Crystal record: Fe3Cu2 (P-3m1)

This crystal was derived from Al3Ni2 (P-3m1) by replacing Al by Fe, then replacing Ni by Cu.

We optimised the atoms and lattice with plane-wave PBEsol in VASP, keeping the symmetry. For comparison we relaxed it with the machine-learned potential MACE-MPA-0.

Computing times, on virtual CPUs of a shared AMD EPYC server
Method | k-points | One run
PBEsol (VASP) | 11×11×8 | not given
r2SCAN (GPAW) | 11×11×8 | 6.7 min on 8 CPUs
MACE-MPA-0 | n/a | under 1 s on 1 CPU
PBEsol+DMFT (w2dynamics) | 16×16×10 | not given
One run is the wall time to compute the 5-atom cell from scratch, at fixed geometry with those k-points, plus any analysis of its bands, orbitals and charges, which differs between methods. DMFT's k-points and times are for primitive cells, which can have fewer atoms, and one run covers its bands and all the iterations of its loop.

A machine-learned potential finds that this structure, once disturbed, distorts and gains at least 287 meV per atom. In a related crystal, the magnetocrystalline anisotropy (positive for an easy axis) still moved with levels on about a quarter more k-points along each axis than its usual fine mesh. The anisotropy is the energy with the spins across an axis, as a mean over such directions, less that with them along it. Here that axis is the crystal's main axis of symmetry. It is the spin-orbit part alone, with no dipolar or shape energy, for a perfectly ordered crystal at 0 K, from the magnetic force theorem on a finer k-mesh than the one listed (in the first method, 19×19×13). In tests on 17 metals, PBEsol gave the measured sign for 16, but came within a factor of two for only 10. Bulk Fe3Cu2 was computed with parallel spins. At its relaxed geometry under PBEsol, the lower of two antiparallel starts ends about 80 meV per magnetic atom higher, and no other order was tried.

The crystal is trigonal (P-3m1). Its primitive cell in POSCAR format:
Fe3Cu2
1.0
3.9037 0 0
-1.9518 3.3807 0
0 0 4.8182
Fe Cu
3 2
Direct
0 0 0
0.3333 0.6667 0.6302
0.6667 0.3333 0.3698
0.3333 0.6667 0.1386
0.6667 0.3333 0.8614

Formation energy (eV/atom): PBEsol gives 0.561, MACE-MPA-0 gives 0.481
Spin moment per atom (μB): PBEsol gives 1.61
Volume per atom (Å³): PBEsol gives 12.72, MACE-MPA-0 gives 13.48
Magnetocrystalline anisotropy (positive for an easy axis), in meV/atom: PBEsol gives −0.026

It has no band gap in PBEsol, and the states at the Fermi level are mainly Fe d. Dynamical mean-field theory (PBEsol+DMFT in w2dynamics; U = 9.4 eV and J = 0.98 eV on Cu d; U = 6.6 eV and J = 0.82 eV on Fe d) describes the paramagnet at 600 K. Such results depend on U and J. The paramagnet is a metal whose carriers scatter strongly off the large moments of Fe, so no mass enhancement is given. It has unscreened d moments of up to 2.6 μB.

At 0 K, MACE-MPA-0 finds it unstable, with imaginary vibration in a supercell of 40 atoms (down to 84i cm⁻¹). In PBEsol it is unstable against its elements.